Relaxed structures: CaLaIrZn

A uniaxial stress strained CaLaIrZn along [001]. Positive strain is tensile. Indices refer to the conventional cell of the ordered crystal (Amm2). The atoms and the rest of the lattice relaxed, so that the only stress is the imposed one.

CaLaIrZn (Amm2), relaxed in PBEsol:
{"group": "Amm2", "cell": {"a": 4.101, "b": 4.11, "c": 11.251}, "sites": [["Ca", "2a", 0, 0, 0.9998], ["Ir", "2a", 0, 0, 0.2804], ["La", "2b", 0.5, 0, 0.7196], ["Zn", "2b", 0.5, 0, 0.422]]}

CaLaIrZn (Amm2), relaxed in HSE06:
{"group": "Amm2", "cell": {"a": 4.137, "b": 4.188, "c": 11.513}, "sites": [["Ca", "2a", 0, 0, 0.0011], ["Ir", "2a", 0, 0, 0.2806], ["La", "2b", 0.5, 0, 0.7209], ["Zn", "2b", 0.5, 0, 0.4192]]}

CaLaIrZn (Amm2), relaxed in HSEsol+SOC:
{"group": "Amm2", "cell": {"a": 4.098, "b": 4.149, "c": 11.359}, "sites": [["Ca", "2a", 0, 0, 0.0006], ["Ir", "2a", 0, 0, 0.2817], ["La", "2b", 0.5, 0, 0.72], ["Zn", "2b", 0.5, 0, 0.4195]]}

CaLaIrZn (Amm2), -0.75% uniaxial strain along [001], relaxed in r2SCAN:
{"group": "Amm2", "cell": {"a": 4.148, "b": 4.183, "c": 11.296}, "sites": [["Ca", "2a", 0, 0, 0.9993], ["Ir", "2a", 0, 0, 0.2823], ["La", "2b", 0.5, 0, 0.7193], ["Zn", "2b", 0.5, 0, 0.4209]]}

CaLaIrZn (Amm2), -0.75% uniaxial strain along [001], relaxed in PBEsol:
{"group": "Amm2", "cell": {"a": 4.11, "b": 4.117, "c": 11.167}, "sites": [["Ca", "2a", 0, 0, 0.9997], ["Ir", "2a", 0, 0, 0.2804], ["La", "2b", 0.5, 0, 0.7194], ["Zn", "2b", 0.5, 0, 0.4223]]}

CaLaIrZn (Amm2), -0.75% uniaxial strain along [001], relaxed in HSE06:
{"group": "Amm2", "cell": {"a": 4.147, "b": 4.195, "c": 11.428}, "sites": [["Ca", "2a", 0, 0, 0.0009], ["Ir", "2a", 0, 0, 0.2808], ["La", "2b", 0.5, 0, 0.7206], ["Zn", "2b", 0.5, 0, 0.4195]]}

CaLaIrZn (Amm2), -0.75% uniaxial strain along [001], relaxed in HSEsol+SOC:
{"group": "Amm2", "cell": {"a": 4.108, "b": 4.156, "c": 11.273}, "sites": [["Ca", "2a", 0, 0, 0.0004], ["Ir", "2a", 0, 0, 0.2818], ["La", "2b", 0.5, 0, 0.7198], ["Zn", "2b", 0.5, 0, 0.4198]]}

CaLaIrZn (Amm2), -1.5% uniaxial strain along [001], relaxed in r2SCAN:
{"group": "Amm2", "cell": {"a": 4.158, "b": 4.19, "c": 11.211}, "sites": [["Ca", "2a", 0, 0, 0.9993], ["Ir", "2a", 0, 0, 0.2824], ["La", "2b", 0.5, 0, 0.719], ["Zn", "2b", 0.5, 0, 0.4211]]}

CaLaIrZn (Amm2), -1.5% uniaxial strain along [001], relaxed in PBEsol:
{"group": "Amm2", "cell": {"a": 4.12, "b": 4.124, "c": 11.082}, "sites": [["Ca", "2a", 0, 0, 0.9996], ["Ir", "2a", 0, 0, 0.2805], ["La", "2b", 0.5, 0, 0.7192], ["Zn", "2b", 0.5, 0, 0.4226]]}

CaLaIrZn (Amm2), -1.5% uniaxial strain along [001], relaxed in HSE06:
{"group": "Amm2", "cell": {"a": 4.158, "b": 4.201, "c": 11.342}, "sites": [["Ca", "2a", 0, 0, 0.0007], ["Ir", "2a", 0, 0, 0.281], ["La", "2b", 0.5, 0, 0.7203], ["Zn", "2b", 0.5, 0, 0.4198]]}

CaLaIrZn (Amm2), -1.5% uniaxial strain along [001], relaxed in HSEsol+SOC:
{"group": "Amm2", "cell": {"a": 4.118, "b": 4.164, "c": 11.188}, "sites": [["Ca", "2a", 0, 0, 0.0002], ["Ir", "2a", 0, 0, 0.282], ["La", "2b", 0.5, 0, 0.7195], ["Zn", "2b", 0.5, 0, 0.4201]]}

CaLaIrZn (Amm2), -2.25% uniaxial strain along [001], relaxed in r2SCAN:
{"group": "Amm2", "cell": {"a": 4.168, "b": 4.198, "c": 11.125}, "sites": [["Ca", "2a", 0, 0, 0.9992], ["Ir", "2a", 0, 0, 0.2825], ["La", "2b", 0.5, 0, 0.7188], ["Zn", "2b", 0.5, 0, 0.4213]]}

CaLaIrZn (Amm2), -2.25% uniaxial strain along [001], relaxed in PBEsol:
{"group": "Amm2", "cell": {"a": 4.131, "b": 4.131, "c": 10.998}, "sites": [["Ca", "2a", 0, 0, 0.9994], ["Ir", "2a", 0, 0, 0.2805], ["La", "2b", 0.5, 0, 0.719], ["Zn", "2b", 0.5, 0, 0.4228]]}

CaLaIrZn (Amm2), -2.25% uniaxial strain along [001], relaxed in HSE06:
{"group": "Amm2", "cell": {"a": 4.169, "b": 4.208, "c": 11.255}, "sites": [["Ca", "2a", 0, 0, 0.0005], ["Ir", "2a", 0, 0, 0.2812], ["La", "2b", 0.5, 0, 0.72], ["Zn", "2b", 0.5, 0, 0.4201]]}

CaLaIrZn (Amm2), -2.25% uniaxial strain along [001], relaxed in HSEsol+SOC:
{"group": "Amm2", "cell": {"a": 4.128, "b": 4.171, "c": 11.102}, "sites": [["Ca", "2a", 0, 0, 0.0001], ["Ir", "2a", 0, 0, 0.2821], ["La", "2b", 0.5, 0, 0.7193], ["Zn", "2b", 0.5, 0, 0.4203]]}

CaLaIrZn (Amm2), -2.25% uniaxial strain along [001], other dimensions held, relaxed in r2SCAN:
{"group": "Amm2", "cell": {"a": 4.138, "b": 4.176, "c": 11.125}, "sites": [["Ca", "2a", 0, 0, 0.9994], ["Ir", "2a", 0, 0, 0.2819], ["La", "2b", 0.5, 0, 0.7186], ["Zn", "2b", 0.5, 0, 0.4219]]}

CaLaIrZn (Amm2), -2.25% uniaxial strain along [001], other dimensions held, relaxed in PBEsol:
{"group": "Amm2", "cell": {"a": 4.101, "b": 4.11, "c": 10.998}, "sites": [["Ca", "2a", 0, 0, 0.9996], ["Ir", "2a", 0, 0, 0.28], ["La", "2b", 0.5, 0, 0.7188], ["Zn", "2b", 0.5, 0, 0.4234]]}

CaLaIrZn (Amm2), -2.25% uniaxial strain along [001], other dimensions held, relaxed in HSE06:
{"group": "Amm2", "cell": {"a": 4.136, "b": 4.189, "c": 11.255}, "sites": [["Ca", "2a", 0, 0, 0.0008], ["Ir", "2a", 0, 0, 0.2805], ["La", "2b", 0.5, 0, 0.7198], ["Zn", "2b", 0.5, 0, 0.4207]]}

CaLaIrZn (Amm2), -2.25% uniaxial strain along [001], other dimensions held, relaxed in HSEsol+SOC:
{"group": "Amm2", "cell": {"a": 4.099, "b": 4.149, "c": 11.102}, "sites": [["Ca", "2a", 0, 0, 0.0003], ["Ir", "2a", 0, 0, 0.2815], ["La", "2b", 0.5, 0, 0.7191], ["Zn", "2b", 0.5, 0, 0.421]]}
